Relaxed structures: NbSe2

In NbSe2, every Se atom was replaced by S or Te. Each began in the structure of NbSe2, and the atoms and the lattice relaxed within its symmetry.

NbSe2 (P63/mmc), relaxed in LDA (GPAW):
{"group": "P6_3/mmc", "cell": {"a": 3.392, "c": 12.017}, "sites": [["Nb", "2b", 0, 0, 0.25], ["Se", "4f", "1/3", "2/3", 0.1121]]}

NbS2 (P63/mmc), relaxed in PBE+D3(BJ) (VASP):
{"group": "P6_3/mmc", "cell": {"a": 3.3, "c": 11.508}, "sites": [["Nb", "2b", 0, 0, 0.25], ["S", "4f", "1/3", "2/3", 0.1142]]}

NbS2 (P63/mmc), relaxed in LDA (GPAW):
{"group": "P6_3/mmc", "cell": {"a": 3.271, "c": 11.339}, "sites": [["Nb", "2b", 0, 0, 0.25], ["S", "4f", "1/3", "2/3", 0.1134]]}

NbTe2 (P63/mmc), relaxed in PBE+D3(BJ) (VASP):
{"group": "P6_3/mmc", "cell": {"a": 3.638, "c": 13.042}, "sites": [["Nb", "2b", 0, 0, 0.25], ["Te", "4f", "1/3", "2/3", 0.11]]}

NbTe2 (P63/mmc), relaxed in r2SCAN+rVV10 (VASP):
{"group": "P6_3/mmc", "cell": {"a": 3.71, "c": 13.584}, "sites": [["Nb", "2b", 0, 0, 0.25], ["Te", "4f", "1/3", "2/3", 0.1164]]}

NbS2 (P63/mmc), held on the lattice of NbSe2, relaxed in PBE+D3(BJ) (VASP):
{"group": "P6_3/mmc", "cell": {"a": 3.424, "c": 12.162}, "sites": [["Nb", "2b", 0, 0, 0.25], ["S", "4f", "1/3", "2/3", 0.1239]]}

NbS2 (P63/mmc), held on the lattice of NbSe2, relaxed in LDA (GPAW):
{"group": "P6_3/mmc", "cell": {"a": 3.392, "c": 12.017}, "sites": [["Nb", "2b", 0, 0, 0.25], ["S", "4f", "1/3", "2/3", 0.1239]]}
